Relaxed structures: Sn

In pure Sn, every Sn atom was replaced by C or Ge. Each began in the structure of Sn, and the atoms and the lattice relaxed within its symmetry.

C (Fd-3m), relaxed in PBE+D3(BJ) (VASP):
{"group": "Fd-3m", "origin": 2, "cell": {"a": 3.558}, "sites": [["C", "8a", 0.125, 0.125, 0.125]]}

Ge (Fd-3m), relaxed in PBE+D3(BJ) (VASP):
{"group": "Fd-3m", "origin": 2, "cell": {"a": 5.722}, "sites": [["Ge", "8a", 0.125, 0.125, 0.125]]}
